Relaxed structures: Y3NiIn3Sn2

Films of Y3NiIn3Sn2 with (10-10) faces were cut to different thicknesses. Each has the bulk's composition, and bare surfaces. Indices refer to the conventional cell of the ordered crystal (P-62m). The in-plane lattice was held at the bulk's, and all atoms relaxed.

Y3NiIn3Sn2 (P-62m), relaxed in PBEsol (VASP):
{"group": "P-62m", "cell": {"a": 7.486, "c": 4.271}, "sites": [["In", "3g", 0, 0.7683, 0.5], ["Ni", "1a", 0, 0, 0], ["Sn", "2d", "1/3", "2/3", 0.5], ["Y", "3f", 0, 0.3863, 0]]}

The (10-10) surface of Y3NiIn3Sn2 (P-62m), 6.5 Å film, relaxed in r2SCAN (VASP):
9
Lattice="4.327 0 0 0 7.566 0 0 0 18.0094" pbc="T T F"
Y 0 2.32 6.642
Sn 2.164 0.055 6.659
In 2.164 4.661 7.476
In 2.164 1.88 9.005
Ni 0 3.753 9.005
Y 0 6.775 9.005
In 2.164 4.661 10.534
Sn 2.164 0.055 11.35
Y 0 2.32 11.368

The (10-10) surface of Y3NiIn3Sn2 (P-62m), 6.5 Å film, relaxed in PBEsol (VASP):
9
Lattice="4.271 0 0 0 7.4865 0 0 0 18.0094" pbc="T T F"
Sn 2.135 0.044 6.664
Y 0 2.311 6.657
In 2.135 4.614 7.484
In 2.135 1.859 9.005
Ni 0 3.703 9.005
Y 0 6.703 9.005
In 2.135 4.614 10.526
Sn 2.135 0.044 11.345
Y 0 2.311 11.352

The (10-10) surface of Y3NiIn3Sn2 (P-62m), 13.0 Å film, relaxed in r2SCAN (VASP):
18
Lattice="4.327 0 0 0 7.566 0 0 0 24.4937" pbc="T T F"
Sn 2.164 0.1 6.71
Y 0 2.34 6.655
In 2.164 4.643 7.357
Y 0 6.712 8.909
In 2.164 1.97 9.022
Ni 0 3.767 9.089
In 2.164 4.658 10.437
Sn 2.164 7.559 11.17
Y 0 2.298 11.561
Y 0 6.081 12.933
Sn 2.164 3.776 13.324
In 2.164 0.875 14.057
Ni 0 7.55 15.405
In 2.164 5.753 15.472
Y 0 2.929 15.585
In 2.164 0.86 17.137
Sn 2.164 3.883 17.784
Y 0 6.123 17.839

The (10-10) surface of Y3NiIn3Sn2 (P-62m), 13.0 Å film, relaxed in PBEsol (VASP):
18
Lattice="4.271 0 0 0 7.4865 0 0 0 24.4937" pbc="T T F"
Sn 2.135 0.086 6.73
Y 0 2.325 6.7
In 2.135 4.606 7.417
In 2.135 1.94 9.038
Y 0 6.657 8.962
Ni 0 3.724 9.102
In 2.135 4.61 10.472
Sn 2.135 7.476 11.179
Y 0 2.265 11.562
Y 0 6.008 12.932
Sn 2.135 3.733 13.315
In 2.135 0.867 14.021
Ni 0 7.467 15.392
Y 0 2.914 15.532
In 2.135 5.683 15.455
In 2.135 0.862 17.077
Sn 2.135 3.83 17.763
Y 0 6.068 17.793

The (10-10) surface of Y3NiIn3Sn2 (P-62m), 19.5 Å film, relaxed in r2SCAN (VASP):
27
Lattice="4.327 0 0 0 7.566 0 0 0 30.978" pbc="T T F"
Y 0 2.354 6.64
Sn 2.164 0.118 6.688
In 2.164 4.666 7.333
Y 0 6.728 8.875
In 2.164 1.983 8.997
Ni 0 3.785 9.052
In 2.164 4.677 10.398
Sn 2.164 7.559 11.147
Y 0 2.323 11.496
Y 0 6.068 12.935
Sn 2.164 3.762 13.307
In 2.164 0.841 13.984
Y 0 2.888 15.489
In 2.164 5.782 15.489
Ni 0 7.523 15.489
In 2.164 0.841 16.994
Sn 2.164 3.762 17.671
Y 0 6.068 18.043
Y 0 2.323 19.482
Sn 2.164 7.559 19.831
In 2.164 4.677 20.58
Ni 0 3.785 21.926
In 2.164 1.983 21.981
Y 0 6.728 22.103
In 2.164 4.666 23.645
Sn 2.164 0.118 24.29
Y 0 2.354 24.338

The (10-10) surface of Y3NiIn3Sn2 (P-62m), 19.5 Å film, relaxed in PBEsol (VASP):
27
Lattice="4.271 0 0 0 7.4865 0 0 0 30.978" pbc="T T F"
Y 0 2.34 6.733
Sn 2.135 0.103 6.76
In 2.135 4.623 7.439
Y 0 6.668 8.97
In 2.135 1.954 9.064
Ni 0 3.74 9.116
In 2.135 4.626 10.481
Sn 2.135 7.473 11.195
Y 0 2.285 11.552
Y 0 6.001 12.964
Sn 2.135 3.726 13.334
In 2.135 0.843 13.993
Y 0 2.874 15.489
In 2.135 5.721 15.489
Ni 0 7.455 15.489
In 2.135 0.843 16.985
Sn 2.135 3.726 17.644
Y 0 6.001 18.014
Y 0 2.285 19.426
Sn 2.135 7.473 19.783
In 2.135 4.626 20.497
In 2.135 1.954 21.914
Ni 0 3.74 21.862
Y 0 6.668 22.008
In 2.135 4.623 23.539
Sn 2.135 0.103 24.218
Y 0 2.34 24.245
